Relaxed structures: Y2MnCo2

In Y2MnCo2, every Y atom was replaced by Gd or Lu. Each began in the structure of Y2MnCo2, and the atoms and the lattice relaxed within its symmetry.

Y2MnCo2 (Immm), spin-polarized, relaxed in r2SCAN (doubtful):
{"group": "Immm", "cell": {"a": 3.94, "b": 5.503, "c": 8.675}, "sites": [["Co", "4g", 0, 0.2853, 0], ["Mn", "2b", 0, 0.5, 0.5], ["Y", "4i", 0, 0, 0.2973]]}

Y2MnCo2 (Immm), spin-polarized, relaxed in HSE06 (doubtful):
{"group": "Immm", "cell": {"a": 4.069, "b": 5.759, "c": 9.043}, "sites": [["Co", "4g", 0, 0.2664, 0], ["Mn", "2b", 0, 0.5, 0.5], ["Y", "4i", 0, 0, 0.3058]]}

Y2MnCo2 (Immm), spin-polarized, relaxed in HISS (doubtful):
{"group": "Immm", "cell": {"a": 4.097, "b": 5.883, "c": 9.167}, "sites": [["Co", "4g", 0, 0.2685, 0], ["Mn", "2b", 0, 0.5, 0.5], ["Y", "4i", 0, 0, 0.3066]]}

Gd2MnCo2 (Immm), spin-polarized, not the ground state, relaxed in r2SCAN:
{"group": "Immm", "cell": {"a": 3.974, "b": 5.4, "c": 8.787}, "sites": [["Co", "4g", 0, 0.279, 0], ["Gd", "4i", 0, 0, 0.3011], ["Mn", "2b", 0, 0.5, 0.5]]}

Gd2MnCo2 (Immm), spin-polarized, not the ground state, relaxed in HISS (doubtful):
{"group": "Immm", "cell": {"a": 4.161, "b": 6.157, "c": 8.862}, "sites": [["Co", "4g", 0, 0.2742, 0], ["Gd", "4i", 0, 0, 0.3011], ["Mn", "2b", 0, 0.5, 0.5]]}

Lu2MnCo2 (Immm), spin-polarized, relaxed in r2SCAN (doubtful):
{"group": "Immm", "cell": {"a": 3.901, "b": 5.388, "c": 8.278}, "sites": [["Co", "4g", 0, 0.2845, 0], ["Lu", "4i", 0, 0, 0.2955], ["Mn", "2b", 0, 0.5, 0.5]]}

Lu2MnCo2 (Immm), spin-polarized, relaxed in HSE06 (doubtful):
{"group": "Immm", "cell": {"a": 3.964, "b": 5.724, "c": 8.771}, "sites": [["Co", "4g", 0, 0.2703, 0], ["Lu", "4i", 0, 0, 0.3043], ["Mn", "2b", 0, 0.5, 0.5]]}

Lu2MnCo2 (Immm), spin-polarized, relaxed in HISS (doubtful):
{"group": "Immm", "cell": {"a": 4.049, "b": 5.779, "c": 8.861}, "sites": [["Co", "4g", 0, 0.2695, 0], ["Lu", "4i", 0, 0, 0.3057], ["Mn", "2b", 0, 0.5, 0.5]]}

Lu2MnCo2 (Immm), held on the lattice of Y2MnCo2, spin-polarized, relaxed in PBEsol:
{"group": "Immm", "cell": {"a": 3.907, "b": 5.188, "c": 8.43}, "sites": [["Co", "4g", 0, 0.2662, 0], ["Lu", "4i", 0, 0, 0.299], ["Mn", "2b", 0, 0.5, 0.5]]}

Lu2MnCo2 (Immm), held on the lattice of Y2MnCo2, spin-polarized, relaxed in r2SCAN (doubtful):
{"group": "Immm", "cell": {"a": 3.939, "b": 5.504, "c": 8.678}, "sites": [["Co", "4g", 0, 0.2864, 0], ["Lu", "4i", 0, 0, 0.2991], ["Mn", "2b", 0, 0.5, 0.5]]}

Lu2MnCo2 (Immm), held on the lattice of Y2MnCo2, spin-polarized, relaxed in HISS (doubtful):
{"group": "Immm", "cell": {"a": 4.078, "b": 5.906, "c": 9.175}, "sites": [["Co", "4g", 0, 0.2719, 0], ["Lu", "4i", 0, 0, 0.3083], ["Mn", "2b", 0, 0.5, 0.5]]}
